Relaxed structures: C4N6

Hydrostatic pressure was applied to C4N6. The atoms and the lattice relaxed at each pressure.

C4N6 (Cmce), relaxed in r2SCAN+D3(BJ) (our DFT code) (doubtful):
{"group": "Cmce", "cell": {"a": 6.521, "b": 8.776, "c": 9.505}, "sites": [["C", "8f", 0, 0.1188, 0.9274], ["C", "8f", 0, 0.2498, 0.8383], ["N", "8f", 0, 0.1493, 0.2609], ["N", "16g", 0.1841, 0.0622, 0.9623]]}

C4N6 (Cmce), relaxed in rVV10 (our DFT code):
{"group": "Cmce", "cell": {"a": 6.457, "b": 8.632, "c": 9.655}, "sites": [["C", "8f", 0, 0.1232, 0.9293], ["C", "8f", 0, 0.2427, 0.3416], ["N", "8f", 0, 0.1405, 0.2635], ["N", "16g", 0.1875, 0.0645, 0.9634]]}

C4N6 (Cmce), relaxed in vdW-DF3-opt1 (Quantum ESPRESSO):
{"group": "Cmce", "cell": {"a": 6.367, "b": 8.505, "c": 9.569}, "sites": [["C", "8f", 0, 0.1257, 0.9305], ["C", "8f", 0, 0.2382, 0.3428], ["N", "8f", 0, 0.1352, 0.2627], ["N", "16g", 0.1898, 0.0658, 0.964]]}

C4N6 (Cmce), relaxed in HSE06+D3(BJ) (our DFT code):
{"group": "Cmce", "cell": {"a": 6.691, "b": 9.206, "c": 9.278}, "sites": [["C", "8f", 0, 0.111, 0.9235], ["C", "8f", 0, 0.2367, 0.8327], ["N", "8f", 0, 0.1649, 0.2571], ["N", "16g", 0.1782, 0.0579, 0.9603]]}

C4N6 (Cmce), at 2 GPa, relaxed in r2SCAN+D3(BJ) (our DFT code):
{"group": "Cmce", "cell": {"a": 6.061, "b": 8.448, "c": 9.391}, "sites": [["C", "8f", 0, 0.1247, 0.9289], ["C", "8f", 0, 0.2401, 0.3388], ["N", "8f", 0, 0.1376, 0.2582], ["N", "16g", 0.1979, 0.0653, 0.9631]]}

C4N6 (Cmce), at 2 GPa, relaxed in rVV10 (our DFT code):
{"group": "Cmce", "cell": {"a": 6.047, "b": 8.453, "c": 9.442}, "sites": [["C", "8f", 0, 0.1263, 0.9293], ["C", "8f", 0, 0.2372, 0.34], ["N", "8f", 0, 0.1341, 0.2591], ["N", "16g", 0.2001, 0.0662, 0.9634]]}

C4N6 (Cmce), at 2 GPa, relaxed in HSE06+D3(BJ) (our DFT code):
{"group": "Cmce", "cell": {"a": 6.118, "b": 8.724, "c": 9.225}, "sites": [["C", "8f", 0, 0.1189, 0.9263], ["C", "8f", 0, 0.249, 0.3353], ["N", "8f", 0, 0.1476, 0.2567], ["N", "16g", 0.1948, 0.0621, 0.9617]]}

C4N6 (Cmce), at 4 GPa, relaxed in r2SCAN+D3(BJ) (our DFT code):
{"group": "Cmce", "cell": {"a": 5.844, "b": 8.332, "c": 9.245}, "sites": [["C", "8f", 0, 0.1268, 0.9291], ["C", "8f", 0, 0.2363, 0.3378], ["N", "8f", 0, 0.1331, 0.2555], ["N", "16g", 0.2051, 0.0665, 0.9632]]}

C4N6 (Cmce), at 4 GPa, relaxed in rVV10 (our DFT code):
{"group": "Cmce", "cell": {"a": 5.843, "b": 8.356, "c": 9.287}, "sites": [["C", "8f", 0, 0.1281, 0.9293], ["C", "8f", 0, 0.2342, 0.3388], ["N", "8f", 0, 0.1305, 0.2562], ["N", "16g", 0.207, 0.0672, 0.9633]]}

C4N6 (Cmce), at 4 GPa, relaxed in HSE06+D3(BJ) (our DFT code):
{"group": "Cmce", "cell": {"a": 5.872, "b": 8.55, "c": 9.1}, "sites": [["C", "8f", 0, 0.122, 0.9269], ["C", "8f", 0, 0.2435, 0.3351], ["N", "8f", 0, 0.141, 0.2546], ["N", "16g", 0.2029, 0.0638, 0.962]]}

C4N6 (Cmce), at 6 GPa, relaxed in r2SCAN+D3(BJ) (our DFT code):
{"group": "Cmce", "cell": {"a": 5.701, "b": 8.254, "c": 9.12}, "sites": [["C", "8f", 0, 0.1284, 0.9293], ["C", "8f", 0, 0.2339, 0.3372], ["N", "8f", 0, 0.13, 0.2537], ["N", "16g", 0.2102, 0.0673, 0.9632]]}

C4N6 (Cmce), at 6 GPa, relaxed in rVV10 (our DFT code):
{"group": "Cmce", "cell": {"a": 5.711, "b": 8.293, "c": 9.156}, "sites": [["C", "8f", 0, 0.1291, 0.9291], ["C", "8f", 0, 0.2324, 0.3377], ["N", "8f", 0, 0.128, 0.2539], ["N", "16g", 0.2118, 0.0679, 0.9633]]}

C4N6 (Cmce), at 6 GPa, relaxed in vdW-DF3-opt1 (Quantum ESPRESSO):
{"group": "Cmce", "cell": {"a": 5.668, "b": 8.154, "c": 9.094}, "sites": [["C", "8f", 0, 0.1326, 0.9312], ["C", "8f", 0, 0.2265, 0.3401], ["N", "8f", 0, 0.1219, 0.2537], ["N", "16g", 0.2128, 0.0695, 0.9644]]}

C4N6 (Cmce), at 6 GPa, relaxed in HSE06+D3(BJ) (our DFT code):
{"group": "Cmce", "cell": {"a": 5.72, "b": 8.405, "c": 9.022}, "sites": [["C", "8f", 0, 0.1245, 0.9276], ["C", "8f", 0, 0.2391, 0.3351], ["N", "8f", 0, 0.1361, 0.2527], ["N", "16g", 0.2082, 0.0653, 0.9624]]}
